Relaxed structures: Mn2CoNi

Hydrostatic pressure was applied to Mn2CoNi. The atoms and the lattice relaxed at each pressure.

Mn2CoNi (Pmmm), at 4 GPa, spin-polarized, relaxed in PBE (Quantum ESPRESSO):
{"group": "Pmmm", "cell": {"a": 2.488, "b": 3.536, "c": 4.98}, "sites": [["Co", "1f", 0.5, 0.5, 0], ["Mn", "2q", 0, 0, 0.2464], ["Ni", "1h", 0.5, 0.5, 0.5]]}

Mn2CoNi (Pmmm), at 4 GPa, spin-polarized, relaxed in PBEsol (SIESTA):
{"group": "Pmmm", "cell": {"a": 2.439, "b": 3.499, "c": 4.877}, "sites": [["Co", "1f", 0.5, 0.5, 0], ["Mn", "2q", 0, 0, 0.2464], ["Ni", "1h", 0.5, 0.5, 0.5]]}

Mn2CoNi (Pmmm), at 8 GPa, spin-polarized, relaxed in PBE (Quantum ESPRESSO):
{"group": "Pmmm", "cell": {"a": 2.468, "b": 3.52, "c": 4.939}, "sites": [["Co", "1f", 0.5, 0.5, 0], ["Mn", "2q", 0, 0, 0.2464], ["Ni", "1h", 0.5, 0.5, 0.5]]}

Mn2CoNi (Pmmm), at 8 GPa, spin-polarized, relaxed in PBEsol (SIESTA):
{"group": "Pmmm", "cell": {"a": 2.421, "b": 3.488, "c": 4.838}, "sites": [["Co", "1f", 0.5, 0.5, 0], ["Mn", "2q", 0, 0, 0.2467], ["Ni", "1h", 0.5, 0.5, 0.5]]}

Mn2CoNi (Pmmm), at 12 GPa, spin-polarized, relaxed in PBE (Quantum ESPRESSO):
{"group": "Pmmm", "cell": {"a": 2.451, "b": 3.506, "c": 4.903}, "sites": [["Co", "1f", 0.5, 0.5, 0], ["Mn", "2q", 0, 0, 0.2465], ["Ni", "1h", 0.5, 0.5, 0.5]]}

Mn2CoNi (Pmmm), at 12 GPa, spin-polarized, relaxed in PBEsol (SIESTA):
{"group": "Pmmm", "cell": {"a": 2.409, "b": 3.471, "c": 4.817}, "sites": [["Co", "1f", 0.5, 0.5, 0], ["Mn", "2q", 0, 0, 0.2467], ["Ni", "1h", 0.5, 0.5, 0.5]]}
